Computed properties of In5AlP6 (Pm)

The starting structure is that of InP (F-43m), with 1/6 of the In replaced by Al in one ordered arrangement.

Method
The geometry is from PBE (VASP, 450 eV cutoff) under symmetry constraints. Single-point runs followed with the hybrid HSE06@PBE (GPAW). Values from the machine-learned potential SevenNet-0 follow a separate relaxation.

Computing times, on virtual CPUs of a shared server
Method | k-points | One run
PBE (VASP) | 4×6×3 | not given
HSE06@PBE (GPAW) | 2×4×2 | 2.7 min on 4 CPUs
SevenNet-0 | n/a | under 1 s on 1 CPU
One run is the wall time to compute the 12-atom cell from scratch, at fixed geometry with those k-points, plus any analysis of its bands, orbitals and charges, which differs between methods.

The formation energy's elemental references include orthorhombic P.

Structure
The crystal is monoclinic, Pm (No. 6), with a = 7.199 Å, b = 4.158 Å, c = 10.183 Å, β = 90.0°. Its sites are Al 1b (0.834, 1/2, 0.6665); P 1b (0.502, 1/2, 0.2543), 1a (0.998, 0, 0.2448), 1b (0.150, 1/2, 0.5868), 1a (0.335, 0, 0.9177), 1a (0.683, 0, 0.5946), 1b (0.832, 1/2, 0.9014); In 1a (0.997, 0, 0.9925), 1b (0.504, 1/2, 0.0010), 1a (0.670, 0, 0.3410), 1b (0.163, 1/2, 0.3332), 1a (0.334, 0, 0.6663). Al has 4 P at 2.39 to 2.46 Å; In has 4 P at 2.55 to 2.62 Å.

Stability
At 0 K, SevenNet-0 finds no imaginary vibration in a supercell of 24 atoms.

Properties
Property | Method and value
Band gap (eV) | PBE gives 0.77, HSE06@PBE gives 1.44
Formation energy (eV/atom) | PBE gives −0.288, SevenNet-0 gives −0.280
Volume per atom (Å³) | PBE gives 25.40, SevenNet-0 gives 25.42
Bulk modulus (GPa) | SevenNet-0 gives 59
Harmonic-mean electron mass (m_e) | PBE gives 0.067
Harmonic-mean hole mass (m_e) | PBE gives 0.16

In PBE the gap is direct; the valence edge is mainly P p; the conduction edge is mainly P s and In s. The tight-binding model GFN1-xTB has no result, as it failed a test of convergence.